Hexagonal Ta2WZrSe8 from first principles

This crystal was modelled from Ta2WMoSe8 (P-6m2; itself made from MoSe2 by substitution) by replacing Mo by Zr.

We optimised the atoms and lattice with plane-wave r2SCAN+D3(BJ) in VASP, keeping the symmetry. We then ran the hybrid HSE06+D3(BJ) (VASP) and vdW-DF3-opt1 (Quantum ESPRESSO) on the result. For comparison we relaxed it with rev-vdW-DF2 (VASP).

Computing times, on virtual CPUs of a shared Intel Xeon server
Method | k-points | One run
r2SCAN+D3(BJ) (VASP) | 10×10×1 | not given
r2SCAN+D3(BJ) (GPAW) | 10×10×1 | 2.6 min on 8 CPUs
rev-vdW-DF2 (VASP) | 10×10×1 | not given
vdW-DF3-opt1 (Quantum ESPRESSO) | 10×10×1 | not given
r2SCAN+rVV10 (VASP) | 10×10×1 | not given
HSE06+D3(BJ) (VASP) | 10×10×1 | not given
One run is the wall time to compute the 12-atom cell from scratch, at fixed geometry with those k-points, plus any analysis of its bands, orbitals and charges, which differs between methods. HSE06+D3(BJ) (VASP) takes its exact exchange from every second k-point along each axis.

HSE06+D3(BJ) tends to make a metal's bands too wide and its moments too large, so a GGA is often nearer to measurement. vdW-DF3-opt1 is a nonlocal van der Waals functional of the third generation, whose exchange and kernel were fitted together to molecular dimers. The density of states is a broadened average over interpolated bands, and can be 20% or more from the value at the Fermi level itself.

data_Ta2WZrSe8
_symmetry_space_group_name_H-M 'P-6m2'
_symmetry_Int_Tables_number 187
_cell_length_a 3.468
_cell_length_b 3.468
_cell_length_c 25.996
_cell_angle_alpha 90
_cell_angle_beta 90
_cell_angle_gamma 120
loop_
_atom_site_label
_atom_site_fract_x
_atom_site_fract_y
_atom_site_fract_z
Se1 0.6667 0.3333 0.3115
Se2 0 0 0.0619
Se3 0.6667 0.3333 0.1841
Se4 0 0 0.4332
Zr1 0.6667 0.3333 0.5
Ta1 0 0 0.2479
W1 0.6667 0.3333 0

Method | Formation energy (eV/atom) | Volume per atom (Å³) | Density of states within 0.4 eV of E_F (states/eV per atom)
r2SCAN+D3(BJ) | −0.922 | 22.56 | 0.40
HSE06+D3(BJ) | n/a | n/a | 0.29
rev-vdW-DF2 | −0.807 | 22.51 | 0.47
vdW-DF3-opt1 | n/a | n/a | 0.46

It has no band gap in r2SCAN+D3(BJ), and the states at the Fermi level are mainly Ta d. It has none in HSE06+D3(BJ) either.